Monoclinic Ge2PbSe2Te2 from first principles

Ge2PbSe2Te2 was built from Ge2PtSe2Te2 (C2/m) by replacing Pt by Sn, then replacing Sn by Pb.

Quantum ESPRESSO relaxed the cell in rev-vdW-DF2, with GBRV 1.5 ultrasoft PBE pseudopotentials, cutoffs of 60 Ry for the orbitals and 480 Ry for the density, and Gaussian smearing of 0.1 eV.

Computing times, on virtual CPUs of a shared Intel Xeon server
Method | k-points | One run
rev-vdW-DF2 (Quantum ESPRESSO) | 10×10×5 | 5.9 min on 16 CPUs
r2SCAN+rVV10 (VASP) | 10×10×5 | not given
mBEEF (VASP) | 10×10×5 | not given
HSE06 (VASP) | 5×5×3 | not given
One run is the wall time to compute the 7-atom cell from scratch, at fixed geometry with those k-points, plus any analysis of its bands, orbitals and charges, which differs between methods.

The cell's proportions changed by 33% as it relaxed. A machine-learned potential finds that this structure, once disturbed, distorts and gains at least 16 meV per atom. The density of states is a broadened average over interpolated bands, and can be 20% or more from the value at the Fermi level itself.

Property | rev-vdW-DF2
Formation energy (eV/atom) | −0.044
Volume per atom (Å³) | 29.66
Density of states at E_F (states/eV per atom) | 0.44

It has no band gap in rev-vdW-DF2, and the states at the Fermi level are mainly Te p and Se p.

The crystal is monoclinic (C2/m). Its primitive cell in extended XYZ format, in Å:
7
Lattice="6.4726 -1.7578 -0.2532 6.4726 1.7578 -0.2532 -4.8222 0 9.313" pbc="T T T"
Ge 2.52 0 1.702
Ge 5.603 0 7.105
Se -0.321 0 5.748
Se 8.444 0 3.059
Te 5.216 0 2.231
Te 2.907 0 6.575
Pb 0 0 0